Relaxed structures: MgIr4NiGa2

One point defect at a time was put into MgIr4NiGa2: Ir-on-Ni antisite; Ga vacancy (site 2 of 2); Ir vacancy. The perfect cell has 32 atoms. Its lattice was held, and the atoms relaxed.

MgIr4NiGa2 (P4/mmm), spin-polarized, relaxed in r2SCAN:
{"group": "P4/mmm", "cell": {"a": 4.253, "c": 6.026}, "sites": [["Ga", "1b", 0, 0, 0.5], ["Ga", "1c", 0.5, 0.5, 0], ["Ir", "4i", 0, 0.5, 0.2595], ["Mg", "1a", 0, 0, 0], ["Ni", "1d", 0.5, 0.5, 0.5]]}

MgIr4NiGa2 (P4/mmm), spin-polarized, relaxed in PBEsol:
{"group": "P4/mmm", "cell": {"a": 4.243, "c": 5.993}, "sites": [["Ga", "1b", 0, 0, 0.5], ["Ga", "1c", 0.5, 0.5, 0], ["Ir", "4i", 0, 0.5, 0.2608], ["Mg", "1a", 0, 0, 0], ["Ni", "1d", 0.5, 0.5, 0.5]]}

A neutral Ir-on-Ni antisite in MgIr4NiGa2 (P4/mmm), 32-atom cell, spin-polarized, relaxed in r2SCAN:
{"group": "I4/mmm", "cell": {"a": 8.506, "c": 12.051}, "sites": [["Ga", "4d", 0, 0.5, 0.25], ["Ga", "4e", 0, 0, 0.2495], ["Ga", "8h", 0.2488, 0.2488, 0], ["Ir", "2b", 0, 0, 0.5], ["Ir", "16n", 0, 0.2504, 0.1207], ["Ir", "16n", 0, 0.2537, 0.3787], ["Mg", "8f", 0.25, 0.25, 0.25], ["Ni", "2a", 0, 0, 0], ["Ni", "4c", 0, 0.5, 0]]}

A neutral Ir-on-Ni antisite in MgIr4NiGa2 (P4/mmm), 32-atom cell, spin-polarized, relaxed in PBEsol:
{"group": "I4/mmm", "cell": {"a": 8.485, "c": 11.987}, "sites": [["Ga", "4d", 0, 0.5, 0.25], ["Ga", "4e", 0, 0, 0.251], ["Ga", "8h", 0.2489, 0.2489, 0.5], ["Ir", "2a", 0, 0, 0], ["Ir", "16n", 0, 0.2507, 0.3801], ["Ir", "16n", 0, 0.2538, 0.1209], ["Mg", "8f", 0.25, 0.25, 0.25], ["Ni", "2b", 0, 0, 0.5], ["Ni", "4c", 0, 0.5, 0]]}

A neutral Ga vacancy (site 2 of 2) in MgIr4NiGa2 (P4/mmm), 32-atom cell, spin-polarized, relaxed in r2SCAN:
{"group": "I4/mmm", "cell": {"a": 8.506, "c": 12.051}, "sites": [["Ga", "2a", 0, 0, 0], ["Ga", "4c", 0, 0.5, 0], ["Ga", "8f", 0.25, 0.25, 0.25], ["Ir", "16n", 0, 0.249, 0.1286], ["Ir", "16n", 0, 0.2492, 0.3696], ["Mg", "8h", 0.246, 0.246, 0.5], ["Ni", "4d", 0, 0.5, 0.25], ["Ni", "4e", 0, 0, 0.2539]]}

A neutral Ga vacancy (site 2 of 2) in MgIr4NiGa2 (P4/mmm), 32-atom cell, spin-polarized, relaxed in PBEsol:
{"group": "I4/mmm", "cell": {"a": 8.485, "c": 11.987}, "sites": [["Ga", "2b", 0, 0, 0.5], ["Ga", "4c", 0, 0.5, 0], ["Ga", "8f", 0.25, 0.25, 0.25], ["Ir", "16n", 0, 0.249, 0.1309], ["Ir", "16n", 0, 0.2495, 0.3702], ["Mg", "8h", 0.2463, 0.2463, 0], ["Ni", "4d", 0, 0.5, 0.25], ["Ni", "4e", 0, 0, 0.246]]}

A neutral Ir vacancy in MgIr4NiGa2 (P4/mmm), 32-atom cell, spin-polarized, relaxed in r2SCAN:
{"group": "Imm2", "cell": {"a": 8.506, "b": 8.506, "c": 12.051}, "sites": [["Ga", "4c", 0.2371, 0.5, 0.4955], ["Ga", "4c", 0.2491, 0, 0.5016], ["Ga", "4d", 0, 0.2457, 0.7493], ["Ga", "4d", 0, 0.252, 0.2524], ["Ir", "2a", 0, 0, 0.1162], ["Ir", "2a", 0, 0, 0.381], ["Ir", "2a", 0, 0, 0.6206], ["Ir", "2a", 0, 0, 0.881], ["Ir", "2b", 0, 0.5, 0.1163], ["Ir", "2b", 0, 0.5, 0.6232], ["Ir", "2b", 0, 0.5, 0.8764], ["Ir", "8e", 0.2483, 0.2539, 0.8809], ["Ir", "8e", 0.2495, 0.2507, 0.1208], ["Mg", "4c", 0.2365, 0.5, 0.2567], ["Mg", "4c", 0.2464, 0, 0.2484], ["Ni", "4d", 0, 0.251, 0.9994], ["Ni", "4d", 0, 0.2598, 0.4956]]}

A neutral Ir vacancy in MgIr4NiGa2 (P4/mmm), 32-atom cell, spin-polarized, relaxed in PBEsol:
{"group": "Imm2", "cell": {"a": 8.485, "b": 8.485, "c": 11.987}, "sites": [["Ga", "4c", 0.2336, 0, 0.0053], ["Ga", "4c", 0.2482, 0.5, 0.9972], ["Ga", "4d", 0, 0.2489, 0.2473], ["Ga", "4d", 0, 0.2559, 0.7506], ["Ir", "2a", 0, 0, 0.385], ["Ir", "2a", 0, 0, 0.6246], ["Ir", "2a", 0, 0, 0.8739], ["Ir", "2b", 0, 0.5, 0.1163], ["Ir", "2b", 0, 0.5, 0.3875], ["Ir", "2b", 0, 0.5, 0.618], ["Ir", "2b", 0, 0.5, 0.8772], ["Ir", "8e", 0.2474, 0.2444, 0.6178], ["Ir", "8e", 0.249, 0.2505, 0.8808], ["Mg", "4c", 0.2353, 0, 0.2426], ["Mg", "4c", 0.2437, 0.5, 0.2521], ["Ni", "4d", 0, 0.2341, 0.0065], ["Ni", "4d", 0, 0.2485, 0.5003]]}
